Relaxed structures: Sc4CoRu3C8

Hydrostatic pressure was applied to Sc4CoRu3C8. The atoms and the lattice relaxed at each pressure.

Sc4CoRu3C8 (I-42m), relaxed in vdW-DF3-opt1 (Quantum ESPRESSO):
{"group": "I-42m", "cell": {"a": 4.944, "c": 14.564}, "sites": [["C", "8i", 0.2339, 0.2339, 0.08], ["C", "8i", 0.2444, 0.2444, 0.1765], ["Co", "2a", 0, 0, 0], ["Ru", "2b", 0, 0, 0.5], ["Ru", "4c", 0, 0.5, 0], ["Sc", "8i", 0.2492, 0.2492, 0.3242]]}

Sc4CoRu3C8 (I-42m), at 1.5 GPa, relaxed in r2SCAN (our DFT code):
{"group": "I-42m", "cell": {"a": 4.929, "c": 14.676}, "sites": [["C", "8i", 0.2332, 0.2332, 0.081], ["C", "8i", 0.2439, 0.2439, 0.1763], ["Co", "2a", 0, 0, 0], ["Ru", "2b", 0, 0, 0.5], ["Ru", "4c", 0, 0.5, 0], ["Sc", "8i", 0.2494, 0.2494, 0.3236]]}

Sc4CoRu3C8 (I-42m), at 1.5 GPa, relaxed in PBEsol (our DFT code):
{"group": "I-42m", "cell": {"a": 4.921, "c": 14.493}, "sites": [["C", "8i", 0.2351, 0.2351, 0.0796], ["C", "8i", 0.2448, 0.2448, 0.1764], ["Co", "2a", 0, 0, 0], ["Ru", "2b", 0, 0, 0.5], ["Ru", "4c", 0, 0.5, 0], ["Sc", "8i", 0.2493, 0.2493, 0.3243]]}

Sc4CoRu3C8 (I-42m), at 1.5 GPa, relaxed in HSE06 (our DFT code):
{"group": "I-42m", "cell": {"a": 4.923, "c": 14.561}, "sites": [["C", "8i", 0.236, 0.236, 0.0791], ["C", "8i", 0.2437, 0.2437, 0.1753], ["Co", "2a", 0, 0, 0], ["Ru", "2b", 0, 0, 0.5], ["Ru", "4c", 0, 0.5, 0], ["Sc", "8i", 0.2489, 0.2489, 0.3233]]}

Sc4CoRu3C8 (I-42m), at 3 GPa, relaxed in r2SCAN (our DFT code):
{"group": "I-42m", "cell": {"a": 4.917, "c": 14.651}, "sites": [["C", "8i", 0.233, 0.233, 0.0812], ["C", "8i", 0.244, 0.244, 0.1766], ["Co", "2a", 0, 0, 0], ["Ru", "2b", 0, 0, 0.5], ["Ru", "4c", 0, 0.5, 0], ["Sc", "8i", 0.2493, 0.2493, 0.3238]]}

Sc4CoRu3C8 (I-42m), at 3 GPa, relaxed in PBEsol (our DFT code):
{"group": "I-42m", "cell": {"a": 4.908, "c": 14.47}, "sites": [["C", "8i", 0.2348, 0.2348, 0.0798], ["C", "8i", 0.2448, 0.2448, 0.1767], ["Co", "2a", 0, 0, 0], ["Ru", "2b", 0, 0, 0.5], ["Ru", "4c", 0, 0.5, 0], ["Sc", "8i", 0.2493, 0.2493, 0.3245]]}

Sc4CoRu3C8 (I-42m), at 3 GPa, relaxed in HSE06 (our DFT code):
{"group": "I-42m", "cell": {"a": 4.91, "c": 14.538}, "sites": [["C", "8i", 0.2356, 0.2356, 0.0793], ["C", "8i", 0.2437, 0.2437, 0.1756], ["Co", "2a", 0, 0, 0], ["Ru", "2b", 0, 0, 0.5], ["Ru", "4c", 0, 0.5, 0], ["Sc", "8i", 0.2489, 0.2489, 0.3235]]}

Sc4CoRu3C8 (I-42m), at 6 GPa, relaxed in r2SCAN (our DFT code):
{"group": "I-42m", "cell": {"a": 4.893, "c": 14.601}, "sites": [["C", "8i", 0.2325, 0.2325, 0.0815], ["C", "8i", 0.2441, 0.2441, 0.1771], ["Co", "2a", 0, 0, 0], ["Ru", "2b", 0, 0, 0.5], ["Ru", "4c", 0, 0.5, 0], ["Sc", "8i", 0.2493, 0.2493, 0.3241]]}

Sc4CoRu3C8 (I-42m), at 6 GPa, relaxed in PBEsol (our DFT code):
{"group": "I-42m", "cell": {"a": 4.883, "c": 14.426}, "sites": [["C", "8i", 0.2342, 0.2342, 0.0803], ["C", "8i", 0.2449, 0.2449, 0.1773], ["Co", "2a", 0, 0, 0], ["Ru", "2b", 0, 0, 0.5], ["Ru", "4c", 0, 0.5, 0], ["Sc", "8i", 0.2493, 0.2493, 0.3249]]}

Sc4CoRu3C8 (I-42m), at 6 GPa, relaxed in vdW-DF3-opt1 (Quantum ESPRESSO):
{"group": "I-42m", "cell": {"a": 4.892, "c": 14.471}, "sites": [["C", "8i", 0.2328, 0.2328, 0.081], ["C", "8i", 0.2445, 0.2445, 0.1776], ["Co", "2a", 0, 0, 0], ["Ru", "2b", 0, 0, 0.5], ["Ru", "4c", 0, 0.5, 0], ["Sc", "8i", 0.2491, 0.2491, 0.325]]}

Sc4CoRu3C8 (I-42m), at 6 GPa, relaxed in HSE06 (our DFT code):
{"group": "I-42m", "cell": {"a": 4.886, "c": 14.495}, "sites": [["C", "8i", 0.2351, 0.2351, 0.0798], ["C", "8i", 0.2438, 0.2438, 0.1761], ["Co", "2a", 0, 0, 0], ["Ru", "2b", 0, 0, 0.5], ["Ru", "4c", 0, 0.5, 0], ["Sc", "8i", 0.2489, 0.2489, 0.3238]]}
